Relaxed structures: HfGaS

In HfGaS, every Ga atom was replaced by Al, Ge or In. Each began in the structure of HfGaS, and the atoms and the lattice relaxed within its symmetry.

HfGaS (P4/nmm), relaxed in r2SCAN+rVV10 (VASP):
{"group": "P4/nmm", "origin": 2, "cell": {"a": 3.546, "c": 8.189}, "sites": [["Ga", "2a", 0.25, 0.75, 0], ["Hf", "2c", 0.25, 0.25, 0.7171], ["S", "2c", 0.25, 0.25, 0.3831]]}

HfGaS (P4/nmm), relaxed in rev-vdW-DF2 (CP2K):
{"group": "P4/nmm", "origin": 2, "cell": {"a": 3.569, "c": 8.201}, "sites": [["Ga", "2a", 0.25, 0.75, 0], ["Hf", "2c", 0.25, 0.25, 0.7158], ["S", "2c", 0.25, 0.25, 0.3836]]}

HfAlS (P4/nmm), relaxed in PBEsol (our DFT code):
{"group": "P4/nmm", "origin": 2, "cell": {"a": 3.556, "c": 8.26}, "sites": [["Al", "2a", 0.25, 0.75, 0], ["Hf", "2c", 0.25, 0.25, 0.712], ["S", "2c", 0.25, 0.25, 0.3842]]}

HfAlS (P4/nmm), relaxed in r2SCAN+rVV10 (VASP):
{"group": "P4/nmm", "origin": 2, "cell": {"a": 3.566, "c": 8.317}, "sites": [["Al", "2a", 0.25, 0.75, 0], ["Hf", "2c", 0.25, 0.25, 0.7131], ["S", "2c", 0.25, 0.25, 0.3836]]}

HfAlS (P4/nmm), relaxed in rev-vdW-DF2 (CP2K):
{"group": "P4/nmm", "origin": 2, "cell": {"a": 3.587, "c": 8.307}, "sites": [["Al", "2a", 0.25, 0.75, 0], ["Hf", "2c", 0.25, 0.25, 0.7126], ["S", "2c", 0.25, 0.25, 0.3839]]}

HfGeS (P4/nmm), relaxed in r2SCAN+rVV10 (VASP):
{"group": "P4/nmm", "origin": 2, "cell": {"a": 3.608, "c": 7.93}, "sites": [["Ge", "2a", 0.25, 0.75, 0], ["Hf", "2c", 0.25, 0.25, 0.7257], ["S", "2c", 0.25, 0.25, 0.3802]]}

HfGeS (P4/nmm), relaxed in rev-vdW-DF2 (CP2K):
{"group": "P4/nmm", "origin": 2, "cell": {"a": 3.639, "c": 7.949}, "sites": [["Ge", "2a", 0.25, 0.75, 0], ["Hf", "2c", 0.25, 0.25, 0.7237], ["S", "2c", 0.25, 0.25, 0.3808]]}

HfInS (P4/nmm), relaxed in PBEsol (our DFT code):
{"group": "P4/nmm", "origin": 2, "cell": {"a": 3.746, "c": 8.292}, "sites": [["Hf", "2c", 0.25, 0.25, 0.7002], ["In", "2a", 0.25, 0.75, 0], ["S", "2c", 0.25, 0.25, 0.3843]]}

HfInS (P4/nmm), relaxed in r2SCAN+rVV10 (VASP):
{"group": "P4/nmm", "origin": 2, "cell": {"a": 3.765, "c": 8.335}, "sites": [["Hf", "2c", 0.25, 0.25, 0.7013], ["In", "2a", 0.25, 0.75, 0], ["S", "2c", 0.25, 0.25, 0.3848]]}

HfInS (P4/nmm), relaxed in rev-vdW-DF2 (CP2K):
{"group": "P4/nmm", "origin": 2, "cell": {"a": 3.792, "c": 8.351}, "sites": [["Hf", "2c", 0.25, 0.25, 0.7001], ["In", "2a", 0.25, 0.75, 0], ["S", "2c", 0.25, 0.25, 0.3845]]}

HfAlS (P4/nmm), held on the lattice of HfGaS, relaxed in r2SCAN (our DFT code):
{"group": "P4/nmm", "origin": 2, "cell": {"a": 3.56, "c": 8.229}, "sites": [["Al", "2a", 0.25, 0.75, 0], ["Hf", "2c", 0.25, 0.25, 0.7131], ["S", "2c", 0.25, 0.25, 0.3832]]}

HfAlS (P4/nmm), held on the lattice of HfGaS, relaxed in PBEsol (our DFT code):
{"group": "P4/nmm", "origin": 2, "cell": {"a": 3.531, "c": 8.148}, "sites": [["Al", "2a", 0.25, 0.75, 0], ["Hf", "2c", 0.25, 0.25, 0.712], ["S", "2c", 0.25, 0.25, 0.3838]]}

HfAlS (P4/nmm), held on the lattice of HfGaS, relaxed in r2SCAN+rVV10 (VASP):
{"group": "P4/nmm", "origin": 2, "cell": {"a": 3.546, "c": 8.189}, "sites": [["Al", "2a", 0.25, 0.75, 0], ["Hf", "2c", 0.25, 0.25, 0.7127], ["S", "2c", 0.25, 0.25, 0.3834]]}

HfAlS (P4/nmm), held on the lattice of HfGaS, relaxed in rev-vdW-DF2 (CP2K):
{"group": "P4/nmm", "origin": 2, "cell": {"a": 3.569, "c": 8.201}, "sites": [["Al", "2a", 0.25, 0.75, 0], ["Hf", "2c", 0.25, 0.25, 0.7124], ["S", "2c", 0.25, 0.25, 0.3835]]}
